Relaxed structures: AgCO3

Biaxial strain was applied to AgCO3 in the (0001) plane. Positive strain is tensile. Indices refer to the conventional cell of the ordered crystal (R-3c). The atoms and the rest of the lattice relaxed, so that the only stress is the imposed one.

AgCO3 (R-3c), unstable to distortion according to a learned potential, relaxed in r2SCAN (VASP):
{"group": "R-3c", "cell": {"a": 4.964, "c": 16.028}, "sites": [["Ag", "6b", 0, 0, 0], ["C", "6a", 0, 0, 0.25], ["O", "18e", 0, 0.2594, 0.25]]}

AgCO3 (R-3c), unstable to distortion according to a learned potential, relaxed in PBEsol (VASP):
{"group": "R-3c", "cell": {"a": 4.941, "c": 15.925}, "sites": [["Ag", "6b", 0, 0, 0], ["C", "6a", 0, 0, 0.25], ["O", "18e", 0, 0.2614, 0.25]]}

AgCO3 (R-3c), unstable to distortion according to a learned potential, relaxed in OFR2 (VASP):
{"group": "R-3c", "cell": {"a": 4.945, "c": 15.92}, "sites": [["Ag", "6b", 0, 0, 0], ["C", "6a", 0, 0, 0.25], ["O", "18e", 0, 0.2628, 0.25]]}

AgCO3 (R-3c), +1% biaxial strain in the (0001) plane, relaxed in r2SCAN (VASP):
{"group": "R-3c", "cell": {"a": 5.013, "c": 15.775}, "sites": [["Ag", "6b", 0, 0, 0], ["C", "6a", 0, 0, 0.25], ["O", "18e", 0, 0.2569, 0.25]]}

AgCO3 (R-3c), +1% biaxial strain in the (0001) plane, relaxed in PBEsol (VASP):
{"group": "R-3c", "cell": {"a": 4.99, "c": 15.675}, "sites": [["Ag", "6b", 0, 0, 0], ["C", "6a", 0, 0, 0.25], ["O", "18e", 0, 0.2589, 0.75]]}

AgCO3 (R-3c), +1% biaxial strain in the (0001) plane, relaxed in OFR2 (VASP):
{"group": "R-3c", "cell": {"a": 4.995, "c": 15.656}, "sites": [["Ag", "6b", 0, 0, 0], ["C", "6a", 0, 0, 0.25], ["O", "18e", 0, 0.2602, 0.25]]}

AgCO3 (R-3c), +2% biaxial strain in the (0001) plane, relaxed in r2SCAN (VASP):
{"group": "R-3c", "cell": {"a": 5.063, "c": 15.532}, "sites": [["Ag", "6b", 0, 0, 0], ["C", "6a", 0, 0, 0.25], ["O", "18e", 0, 0.2545, 0.75]]}

AgCO3 (R-3c), +2% biaxial strain in the (0001) plane, relaxed in PBEsol (VASP):
{"group": "R-3c", "cell": {"a": 5.04, "c": 15.434}, "sites": [["Ag", "6b", 0, 0, 0], ["C", "6a", 0, 0, 0.25], ["O", "18e", 0, 0.2565, 0.75]]}

AgCO3 (R-3c), +2% biaxial strain in the (0001) plane, relaxed in OFR2 (VASP):
{"group": "R-3c", "cell": {"a": 5.044, "c": 15.405}, "sites": [["Ag", "6b", 0, 0, 0], ["C", "6a", 0, 0, 0.25], ["O", "18e", 0, 0.2578, 0.25]]}

AgCO3 (R-3c), +3% biaxial strain in the (0001) plane, relaxed in r2SCAN (VASP):
{"group": "R-3c", "cell": {"a": 5.113, "c": 15.301}, "sites": [["Ag", "6b", 0, 0, 0], ["C", "6a", 0, 0, 0.25], ["O", "18e", 0, 0.2521, 0.75]]}

AgCO3 (R-3c), +3% biaxial strain in the (0001) plane, relaxed in PBEsol (VASP):
{"group": "R-3c", "cell": {"a": 5.089, "c": 15.206}, "sites": [["Ag", "6b", 0, 0, 0], ["C", "6a", 0, 0, 0.25], ["O", "18e", 0, 0.254, 0.75]]}

AgCO3 (R-3c), +3% biaxial strain in the (0001) plane, relaxed in OFR2 (VASP):
{"group": "R-3c", "cell": {"a": 5.094, "c": 15.166}, "sites": [["Ag", "6b", 0, 0, 0], ["C", "6a", 0, 0, 0.25], ["O", "18e", 0, 0.2554, 0.75]]}

AgCO3 (R-3c), +3% biaxial strain in the (0001) plane, other dimensions held, relaxed in r2SCAN (VASP):
{"group": "R-3c", "cell": {"a": 5.113, "c": 16.028}, "sites": [["Ag", "6b", 0, 0, 0], ["C", "6a", 0, 0, 0.25], ["O", "18e", 0, 0.2524, 0.75]]}

AgCO3 (R-3c), +3% biaxial strain in the (0001) plane, other dimensions held, relaxed in PBEsol (VASP):
{"group": "R-3c", "cell": {"a": 5.089, "c": 15.925}, "sites": [["Ag", "6b", 0, 0, 0], ["C", "6a", 0, 0, 0.25], ["O", "18e", 0, 0.2544, 0.75]]}

AgCO3 (R-3c), +3% biaxial strain in the (0001) plane, other dimensions held, relaxed in OFR2 (VASP):
{"group": "R-3c", "cell": {"a": 5.094, "c": 15.917}, "sites": [["Ag", "6b", 0, 0, 0], ["C", "6a", 0, 0, 0.25], ["O", "18e", 0, 0.2557, 0.75]]}
